Trigonal ZnSiSe3 from first principles

This crystal was modelled from ZnSiS3 (R3c; itself made from Al2O3 by substitution) by replacing S by Se.

How was it computed?
Structure relaxed by PBE in the program VASP. Relaxed separately: the machine-learned potential MACE-MPA-0.

Computing times, on virtual CPUs of a shared server
Method | k-points | One run
PBE (VASP) | 7×7×7 | 3.6 min on 1 CPU
MACE-MPA-0 | n/a | under 1 s on 1 CPU
One run is the wall time to compute the 10-atom cell from scratch, at fixed geometry with those k-points, plus any analysis of its bands, orbitals and charges, which differs between methods.

What does the calculation predict?
Property | PBE | MACE-MPA-0
Formation energy (eV/atom) | −0.244 | −0.240
Volume per atom (Å³) | 21.00 | 21.33
Bulk modulus (GPa) | 61 | n/a
Shear modulus (GPa) | 9 | n/a
Highest TO phonon at Γ (cm⁻¹) | 330 | 329

It has no band gap in PBE.

What is known of its stability?
At 0 K, PBE finds no imaginary vibration at the zone centre, though MACE-MPA-0 finds it unstable against strain.

Where are the atoms?
The crystal is trigonal (R3c). Its primitive cell in POSCAR format:
ZnSiSe3
1.0
-5.7994 -1.8665 3.2329
-5.7994 3.733 0
-5.7994 -1.8665 -3.2329
Si Se Zn
2 6 2
Direct
0.3567 0.3567 0.3567
0.8567 0.8567 0.8567
0.2308 0.9583 0.5599
0.4583 0.7308 0.0599
0.5599 0.2308 0.9583
0.9583 0.5599 0.2308
0.0599 0.4583 0.7308
0.7308 0.0599 0.4583
0.1444 0.1444 0.1444
0.6444 0.6444 0.6444

Zn has 6 Se at 2.59 to 2.67 Å; Si has 6 Se at 2.42 to 2.69 Å.